Orthorhombic NiPd4Ag3 from first principles

This crystal was built from Pd5Ag3 (Fmmm) by replacing 20% of the Pd by Ni in an ordered pattern.

How was it computed?
The geometry is from PBEsol (VASP, 450 eV cutoff) under symmetry constraints. Single-point runs followed with r2SCAN (VASP). Values from the machine-learned potential MACE-MPA-0 follow a separate relaxation.

Computing times, on virtual CPUs of a shared Intel Xeon server
Method | k-points | One run
PBEsol (VASP) | 8×8×8 | not given
r2SCAN (VASP) | 8×8×8 | not given
MACE-MPA-0 | n/a | under 1 s on 1 CPU
PBEsol+DMFT (w2dynamics) | 8×8×8 | 20 min on 8 CPUs
One run is the wall time to compute the 8-atom cell from scratch, at fixed geometry with those k-points, plus any analysis of its bands, orbitals and charges, which differs between methods. DMFT's k-points and times are for primitive cells, which can have fewer atoms, and one run covers its bands and all the iterations of its loop.

The density of states is a broadened average over interpolated bands, and can be 20% or more from the value at the Fermi level itself. The spins were started parallel, and another order may lie lower.

Where are the atoms?
The crystal is orthorhombic (Fmmm). Its primitive cell in extended XYZ format, in Å:
8
Lattice="0 3.9127 5.5054 2.749 0 5.5054 2.749 3.9127 0" pbc="T T T"
Ni 0 0 0
Pd 1.375 1.956 1.34
Pd 4.124 5.869 9.671
Pd 1.375 1.956 4.166
Pd 4.124 5.869 6.845
Ag 2.749 3.913 5.505
Ag 2.749 3.913 2.701
Ag 2.749 3.913 8.31

What does the calculation predict?
Property | PBEsol | MACE-MPA-0 | r2SCAN
Formation energy (eV/atom) | 0.038 | 0.034 | n/a
Spin moment per atom (μB) | 0.12 | n/a | 0.15
Volume per atom (Å³) | 14.80 | 15.83 | n/a
Bulk modulus (GPa) | n/a | 121 | n/a
Density of states within 0.4 eV of E_F (states/eV per atom) | 0.99 | n/a | 0.66

It has no band gap in PBEsol, and the states at the Fermi level are mainly Pd d and Ni d. The force field EAM disagrees on the bulk modulus, giving 156 GPa. Dynamical mean-field theory (PBEsol+DMFT in w2dynamics; U = 8.5 eV and J = 0.93 eV on Ni d; U = 5.1 eV and J = 0.7 eV on Pd d) describes the paramagnet at 600 K. Such results depend on U and J. The paramagnet is a bad metal, in which d electrons of Ni scatter too strongly to form quasiparticles, so it has no mass enhancement. It has unscreened d moments of up to 0.9 μB.

What is known of its stability?
At 0 K, MACE-MPA-0 finds no imaginary vibration in a supercell of 64 atoms. In PBEsol it is unstable against its elements.